Relaxed structures: Pd3AuCu

Films of Pd3AuCu with (001) faces were cut to different thicknesses. Each has the bulk's composition, and bare surfaces. Indices refer to the conventional cell of the ordered crystal (C2/c). The in-plane lattice was held at the bulk's, and all atoms relaxed.

Pd3AuCu (C2/c), relaxed in PBEsol (GPAW):
{"group": "C2/c", "cell": {"a": 4.778, "b": 13.648, "c": 4.783, "beta": 110.7}, "sites": [["Au", "4e", 0, 0.348, 0.25], ["Cu", "4e", 0, 0.148, 0.25], ["Pd", "4e", 0, 0.0489, 0.75], ["Pd", "4e", 0, 0.2495, 0.75], ["Pd", "4e", 0, 0.4484, 0.75]]}

The (001) surface of Pd3AuCu (C2/c), 4.5 Å film, relaxed in r2SCAN (VASP):
10
Lattice="4.8053 0 0 -2.4027 6.8781 0 0 0 15.231" pbc="T T F"
Au 2.835 2.088 6.397
Pd 0.439 0.646 6.477
Pd 0.438 3.468 6.5
Pd 0.431 6.17 6.502
Cu 2.851 4.823 6.648
Cu 1.238 2.056 8.583
Pd 3.658 0.708 8.729
Pd -1.154 3.411 8.731
Au 1.254 4.79 8.834
Pd -1.155 6.232 8.754

The (001) surface of Pd3AuCu (C2/c), 4.5 Å film, relaxed in PBEsol (GPAW):
10
Lattice="4.7779 0 0 -2.3889 6.8238 0 0 0 15.231" pbc="T T F"
Au 2.816 2.071 6.395
Pd 0.435 0.647 6.493
Pd 0.434 3.44 6.515
Pd 0.429 6.12 6.516
Cu 2.827 4.791 6.633
Cu 1.239 2.033 8.598
Pd 3.637 0.704 8.715
Pd -1.147 3.384 8.716
Pd -1.147 6.177 8.738
Au 1.249 4.753 8.836

The (001) surface of Pd3AuCu (C2/c), 6.7 Å film, relaxed in r2SCAN (VASP):
15
Lattice="4.8053 0 0 -2.4027 6.8781 0 0 0 17.462" pbc="T T F"
Au 2.764 2.094 6.414
Pd 0.39 0.671 6.509
Pd 0.374 3.447 6.481
Pd 0.394 6.166 6.468
Cu 2.832 4.825 6.588
Pd 3.667 0.733 8.731
Cu 1.265 2.05 8.731
Pd -1.138 3.412 8.731
Au 1.265 4.791 8.731
Pd -1.138 6.207 8.731
Cu -0.303 4.825 10.874
Pd 2.139 0.671 10.953
Au -0.235 2.094 11.048
Pd 2.156 3.447 10.981
Pd 2.135 6.166 10.994

The (001) surface of Pd3AuCu (C2/c), 6.7 Å film, relaxed in PBEsol (GPAW):
15
Lattice="4.7779 0 0 -2.3889 6.8238 0 0 0 17.462" pbc="T T F"
Au 2.753 2.075 6.426
Pd 0.39 0.666 6.526
Pd 0.375 3.42 6.495
Pd 0.394 6.119 6.485
Cu 2.818 4.794 6.587
Pd 3.646 0.72 8.731
Cu 1.258 2.029 8.731
Pd -1.131 3.384 8.731
Au 1.258 4.751 8.731
Pd -1.131 6.161 8.731
Pd 2.125 0.666 10.936
Cu -0.303 4.794 10.875
Au -0.237 2.075 11.036
Pd 2.14 3.42 10.967
Pd 2.121 6.119 10.977

The (001) surface of Pd3AuCu (C2/c), 8.9 Å film, relaxed in r2SCAN (VASP):
20
Lattice="4.8053 0 0 -2.4027 6.8781 0 0 0 19.693" pbc="T T F"
Au 2.762 2.099 6.404
Pd 0.385 0.678 6.493
Pd 0.369 3.461 6.48
Pd 0.38 6.174 6.466
Cu 2.806 4.835 6.596
Pd 3.638 0.729 8.713
Cu 1.24 2.055 8.69
Pd -1.169 3.435 8.724
Au 1.221 4.795 8.741
Pd -1.162 6.205 8.741
Pd 2.132 0.673 10.952
Au -0.251 2.083 10.952
Pd 2.139 3.443 10.969
Cu -0.27 4.823 11.003
Pd 2.137 6.149 10.98
Cu 2.969 2.044 13.097
Pd 0.59 0.704 13.227
Pd 0.601 3.417 13.213
Pd 0.585 6.2 13.2
Au 3.013 4.779 13.289

The (001) surface of Pd3AuCu (C2/c), 8.9 Å film, relaxed in PBEsol (GPAW):
20
Lattice="4.7779 0 0 -2.3889 6.8238 0 0 0 19.693" pbc="T T F"
Au 2.753 2.08 6.423
Pd 0.387 0.672 6.518
Pd 0.373 3.432 6.5
Pd 0.383 6.127 6.492
Cu 2.795 4.805 6.599
Pd 3.62 0.716 8.718
Cu 1.242 2.033 8.702
Pd -1.162 3.407 8.725
Au 1.218 4.755 8.749
Pd -1.154 6.161 8.747
Pd 2.118 0.663 10.946
Au -0.254 2.068 10.944
Pd 2.127 3.416 10.968
Cu -0.277 4.791 10.991
Pd 2.122 6.108 10.975
Cu 2.947 2.019 13.094
Pd 0.582 0.697 13.201
Pd 0.592 3.391 13.193
Pd 0.578 6.152 13.175
Au 2.99 4.744 13.27
